Relaxed structures: SmZnSi

A uniaxial stress strained SmZnSi along [100]. Positive strain is tensile. The atoms and the rest of the lattice relaxed, so that the only stress is the imposed one.

SmZnSi (P4/nmm), -1.5% uniaxial strain along [100], spin-polarized, relaxed in PBE (VASP):
{"group": "Pmmn", "origin": 2, "cell": {"a": 4.162, "b": 4.231, "c": 7.111}, "sites": [["Si", "2b", 0.25, 0.75, 0.2176], ["Sm", "2b", 0.25, 0.75, 0.668], ["Zn", "2a", 0.25, 0.25, 0.9997]]}

SmZnSi (P4/nmm), -3% uniaxial strain along [100], spin-polarized, relaxed in PBE (VASP):
{"group": "Pmmn", "origin": 2, "cell": {"a": 4.098, "b": 4.231, "c": 7.163}, "sites": [["Si", "2b", 0.25, 0.75, 0.2173], ["Sm", "2b", 0.25, 0.75, 0.6659], ["Zn", "2a", 0.25, 0.25, 0.9997]]}

SmZnSi (P4/nmm), -4.5% uniaxial strain along [100], spin-polarized, relaxed in PBE (VASP):
{"group": "Pmmn", "origin": 2, "cell": {"a": 4.035, "b": 4.228, "c": 7.22}, "sites": [["Si", "2b", 0.25, 0.75, 0.217], ["Sm", "2b", 0.25, 0.75, 0.6636], ["Zn", "2a", 0.25, 0.25, 0.9998]]}

SmZnSi (P4/nmm), -4.5% uniaxial strain along [100], other dimensions held, spin-polarized, relaxed in PBE (VASP):
{"group": "Pmmn", "origin": 2, "cell": {"a": 4.035, "b": 4.225, "c": 7.065}, "sites": [["Si", "2b", 0.25, 0.75, 0.2187], ["Sm", "2b", 0.25, 0.75, 0.6643], ["Zn", "2a", 0.25, 0.25, 0.9998]]}
